Hexagonal MgCdAsCl from first principles

The starting structure is that of CdSe (P6_3mc), with half of the Cd replaced by Mg and Se replaced by equal parts of As and Cl in one ordered arrangement.

Method
VASP relaxed the cell in PBEsol, with PBE PAW potentials (Mg, Cl, As, Cd), a 450 eV cutoff, Gaussian smearing of 0.1 eV. That geometry also served for the hybrid HSEsol (VASP). A copy was also relaxed with the machine-learned potential PET-OMAD-S and SCAN (VASP).

Computing times, on virtual CPUs of a shared server
Method | k-points | One run
PBEsol (VASP) | 10×10×7 | 2.3 min on 1 CPU
SCAN (VASP) | 10×10×7 | 3.9 min on 4 CPUs
HSEsol (VASP) | 5×5×4 | 15 min on 2 CPUs
PET-OMAD-S | n/a | under 1 s on 1 CPU
One run is the wall time to compute the 4-atom cell from scratch, at fixed geometry with those k-points, plus any analysis of its bands, orbitals and charges, which differs between methods.

A machine-learned potential finds that this structure, once disturbed, distorts and gains at least 58 meV per atom.

Structure
The crystal is hexagonal (P-6m2). Its primitive cell in POSCAR format:
MgCdAsCl
1.0
4.5473 0 0
-2.2737 3.9381 0
0 0 5.5872
Mg Cl As Cd
1 1 1 1
Direct
0.6667 0.3333 0.9379
0 0 0.9379
0.6667 0.3333 0.4379
0 0 0.4379

Mg has 2 As at 2.79 and 3 Cl at 2.63 Å; Cd has 3 As at 2.63 and 2 Cl at 2.79 Å.

Properties
Property | Method and value
Band gap (eV) | PBEsol gives 0.00, HSEsol gives 0.49, SCAN gives 0.17
Formation energy (eV/atom) | PBEsol gives −0.657, PET-OMAD-S gives −0.665
Volume per atom (Å³) | PBEsol gives 25.01, PET-OMAD-S gives 25.01, SCAN gives 25.12
Bulk modulus (GPa) | PET-OMAD-S gives 49
Shear modulus (GPa) | PET-OMAD-S gives 16
Debye temperature from elasticity (K) | PET-OMAD-S gives 224

It has no band gap in PBEsol.

Stability
At 0 K, local-orbital PW91 in the program SIESTA finds no imaginary vibration at the zone centre, though PET-OMAD-S finds it unstable, with imaginary vibration in a supercell of 32 atoms (down to 53i cm⁻¹).